Relaxed structures: KLaTi2O6

One point defect at a time was put into KLaTi2O6: La vacancy; K-on-La antisite; Ti vacancy. The perfect cell has 40 atoms. Its lattice was held, and the atoms relaxed.

A neutral La vacancy in KLaTi2O6 (P4/mmm), 40-atom cell, spin-polarized, relaxed in PBE:
{"group": "I4/mmm", "cell": {"a": 7.861, "c": 15.763}, "sites": [["K", "4d", 0, 0.5, 0.25], ["K", "4e", 0, 0, 0.2502], ["La", "2b", 0, 0, 0.5], ["La", "4c", 0, 0.5, 0], ["O", "8f", 0.25, 0.25, 0.25], ["O", "8h", 0.2455, 0.2455, 0.5], ["O", "16n", 0, 0.2473, 0.3858], ["O", "16n", 0, 0.2623, 0.1193], ["Ti", "16m", 0.2453, 0.2453, 0.1267]]}

A neutral Ti vacancy in KLaTi2O6 (P4/mmm), 40-atom cell, spin-polarized, relaxed in PBE:
{"group": "I4mm", "cell": {"a": 7.861, "c": 15.763}, "sites": [["K", "8c", 0.2363, 0.2363, 0.4939], ["La", "8c", 0.2448, 0.2448, 0.2541], ["O", "2a", 0, 0, 0.0027], ["O", "2a", 0, 0, 0.2471], ["O", "2a", 0, 0, 0.5136], ["O", "2a", 0, 0, 0.7561], ["O", "4b", 0, 0.5, 0.0012], ["O", "4b", 0, 0.5, 0.2511], ["O", "8d", 0, 0.2492, 0.868], ["O", "8d", 0, 0.2504, 0.1375], ["O", "8d", 0, 0.254, 0.6394], ["O", "8d", 0, 0.2642, 0.3532], ["Ti", "2a", 0, 0, 0.1186], ["Ti", "2a", 0, 0, 0.6229], ["Ti", "2a", 0, 0, 0.8768], ["Ti", "4b", 0, 0.5, 0.12], ["Ti", "4b", 0, 0.5, 0.3776]]}
